Tetragonal FeRu3 from first principles

FeRu3 was derived from FeIr3 (I4/mmm) by replacing Ir by Ru.

r2SCAN: meta-GGA DFT (our DFT code), gave the structure
PBEsol: plane-wave DFT (our DFT code), relaxed for itself
SevenNet-l3i5: machine-learned potential, relaxed for itself

Computing times, on virtual CPUs of a shared AMD EPYC server
Method | k-points | One run
r2SCAN (our DFT code) | 14×14×14 | 2 min on 1 CPU
PBEsol (our DFT code) | 14×14×14 | 90 s on 1 CPU
r2SCAN+rVV10 (our DFT code) | 14×14×14 | 69 s on 1 CPU
TM (VASP) | 14×14×14 | not given
SevenNet-l3i5 | n/a | under 1 s on 1 CPU
PBEsol+DMFT (w2dynamics) | 16×16×16 | not given
One run is the wall time to compute the 4-atom cell from scratch, at fixed geometry with those k-points, plus any analysis of its bands, orbitals and charges, which differs between methods. DMFT's k-points and times are for primitive cells, which can have fewer atoms, and one run covers its bands and all the iterations of its loop.

r2SCAN tends to overstate a metal's moments. The density of states is a broadened average over interpolated bands, and can be 20% or more from the value at the Fermi level itself. Bulk FeRu3 was computed with parallel spins. At its relaxed geometry under PBEsol, the lower of two antiparallel starts ends about 35 meV per magnetic atom lower, so the moment, gap and stability given are not the ground state's. That test may not hold for r2SCAN, which finds much larger moments.

Tetragonal, I4/mmm (No. 139), with a = 3.725 Å, c = 7.617 Å
Fe 2a (0, 0, 0)
Ru 2b (0, 0, 1/2), 4d (0, 1/2, 1/4)

Property | r2SCAN | PBEsol | SevenNet-l3i5
Formation energy (eV/atom) | 0.178 | 0.139 | 0.163
Spin moment per atom (μB) | 0.54 | 0.24 | n/a
Volume per atom (Å³) | 13.21 | 12.67 | 13.19
Bulk modulus (GPa) | 266 | 275 | 274
Density of states at E_F (states/eV per atom) | 1.14 | 1.23 | n/a
Shear modulus (GPa) | 124 | 173 | 82

It has no band gap in r2SCAN, and the states at the Fermi level are mainly Ru d. The hybrid HSE06 in our DFT code has no result, as its electronic state failed the program's own checks. The hybrid HSE03 in our DFT code has no result, as its electronic state failed the program's own checks. Dynamical mean-field theory (PBEsol+DMFT in w2dynamics; U = 6.6 eV and J = 0.82 eV on Fe d; U = 4.7 eV and J = 0.62 eV on Ru d) describes the paramagnet at 600 K. Such results depend on U and J. The paramagnet is a metal whose quasiparticles are damped, so its mass enhancement is rough. It has a mass enhancement of 1.8 and unscreened d moments of up to 1.2 μB.

At 0 K, PBEsol finds no imaginary vibration at the zone centre, though SevenNet-l3i5 finds it unstable, with imaginary vibration at the zone centre (down to 28i cm⁻¹). In r2SCAN it is unstable against its elements.